Relaxed structures: ReTe2

The outermost plane of Te on both faces of a (001) film of ReTe2 was replaced by S or Se. The film has 24 atoms in its cell. They relaxed, at the in-plane lattice that an earlier step gave it.

A (001) film of ReTe2, about 13 Å thick, relaxed in PBEsol (GPAW):
24
Lattice="6.4617 0 0 0 6.4617 0 0 0 24.5637" pbc="T T F"
Te 5.374 1.571 6.663
Te 4.319 4.802 6.663
Te 2.208 0.431 8.155
Re 3.535 2.71 8.206
Te 1.023 3.662 8.155
Re 6.158 5.941 8.206
Te 5.393 1.504 9.833
Te 4.299 4.735 9.833
Re 3.105 0.572 10.677
Re 0.125 3.803 10.677
Te 2.396 2.904 11.568
Te 0.835 6.135 11.568
Te 5.627 2.904 12.995
Te 4.066 6.135 12.995
Re 6.336 0.572 13.887
Re 3.356 3.803 13.887
Te 2.162 1.504 14.731
Te 1.068 4.735 14.731
Te 5.439 0.431 16.409
Re 0.304 2.71 16.357
Te 4.254 3.662 16.409
Re 2.927 5.941 16.357
Te 2.143 1.571 17.901
Te 1.088 4.802 17.901

A (001) film of ReTe2, about 13 Å thick, with S for the outermost Te, relaxed in PBEsol (GPAW):
24
Lattice="6.4617 0 0 0 6.4617 0 0 0 24.2365" pbc="T T F"
S 5.152 1.229 6.792
S 4.541 4.459 6.792
Re 3.741 2.635 7.892
Re 5.951 5.866 7.892
Te 2.021 0.508 8.075
Te 1.21 3.739 8.075
Te 5.461 1.552 9.689
Te 4.231 4.783 9.689
Re 3.101 0.717 10.446
Re 0.13 3.947 10.446
Te 2.415 3.052 11.428
Te 0.816 6.283 11.428
Te 5.646 3.052 12.808
Te 4.047 6.283 12.808
Re 6.332 0.717 13.79
Re 3.361 3.947 13.79
Te 2.23 1.552 14.548
Te 1 4.783 14.548
Te 5.252 0.508 16.162
Te 4.44 3.739 16.162
Re 0.51 2.635 16.344
Re 2.721 5.866 16.344
S 1.921 1.229 17.444
S 1.31 4.459 17.444

A (001) film of ReTe2, about 13 Å thick, with Se for the outermost Te, relaxed in PBEsol (GPAW):
24
Lattice="6.4617 0 0 0 6.4617 0 0 0 24.2365" pbc="T T F"
Se 5.307 1.447 6.639
Se 4.385 4.677 6.639
Re 3.641 2.693 7.932
Re 6.051 5.924 7.932
Te 2.127 0.461 8.037
Te 1.104 3.692 8.037
Te 5.422 1.507 9.66
Te 4.27 4.738 9.66
Re 3.107 0.623 10.478
Re 0.124 3.854 10.478
Te 2.408 2.961 11.417
Te 0.823 6.192 11.417
Te 5.639 2.961 12.819
Te 4.054 6.192 12.819
Re 6.338 0.623 13.758
Re 3.355 3.854 13.758
Te 2.191 1.507 14.576
Te 1.039 4.738 14.576
Te 5.358 0.461 16.2
Te 4.335 3.692 16.2
Re 0.41 2.693 16.305
Re 2.821 5.924 16.305
Se 2.076 1.447 17.597
Se 1.155 4.677 17.597
